Crystal record: PdAuAl2 (P4/mmm)

PdAuAl2 was derived from PdAuIn2 (P-3m1; itself a constructed crystal) by replacing In by Al, then relaxing it anew from a structure of space group Fmmm.

Method
The geometry is from r2SCAN (VASP, 450 eV cutoff) under symmetry constraints. Single-point runs followed with the hybrid HSE06 (VASP) and RPA@r2SCAN (VASP).

Computing times, on virtual CPUs of a shared Intel Xeon server
Method | k-points | One run
r2SCAN (VASP) | 9×9×9 | not given
r2SCAN (GPAW) | 9×9×9 | 13 min on 8 CPUs
r2SCAN+rVV10 (VASP) | 9×9×9 | not given
TM (VASP) | 9×9×9 | not given
HSE06 (VASP) | 8×8×8 | not given
HSE03 (VASP) | 8×8×8 | not given
RPA@r2SCAN (VASP) | n/a | not given
One run is the wall time to compute the 8-atom cell from scratch, at fixed geometry with those k-points, plus any analysis of its bands, orbitals and charges, which differs between methods. HSE06 (VASP) takes its exact exchange from every second k-point along each axis. HSE03 (VASP) takes its exact exchange from every second k-point along each axis. The RPA's time for a cell covers about twenty starts of its program, on the primitive cell and several k-meshes, which count as one run.

The cell relaxed into a higher symmetry, space group 123. The cell's proportions changed by 22% as it relaxed. The RPA's numerical error is about 5 meV per atom in a crystal with a clear gap and 15 in one without, or at times three times that, so it doesn't resolve smaller differences. HSE06 tends to make a metal's bands too wide and its moments too large, so a GGA is often nearer to measurement. The density of states is a broadened average over interpolated bands, and can be 20% or more from the value at the Fermi level itself.

Properties
Formation energy (eV/atom): r2SCAN gives −0.596, RPA@r2SCAN gives −0.596
Volume per atom (Å³): r2SCAN gives 15.05
Density of states within 0.4 eV of E_F (states/eV per atom): r2SCAN gives 0.23, HSE06 gives 0.19

It has no band gap in r2SCAN. It has none in HSE06 or HSE03 either. The force field EAM has no result, as it relaxes the crystal to another structure.

Stability
At 0 K, the machine-learned potential PET-MAD-S 1.6 finds it unstable, with imaginary vibration at the zone centre (down to 49i cm⁻¹). In r2SCAN another structure, of space group C2/m, lies 7 meV/atom lower.

Structure
The crystal is tetragonal (P4/mmm). Its 8-atom cell in POSCAR format:
PdAuAl2
1.0
0 4.3387 4.3387
3.1988 0 4.3387
3.1988 4.3387 0
Pd Al Au
2 4 2
Direct
0.25 0.75 0.25
0.75 0.25 0.75
0.25 0.25 0.25
0.75 0.75 0.75
0.75 0.25 0.25
0.25 0.75 0.75
0.25 0.25 0.75
0.75 0.75 0.25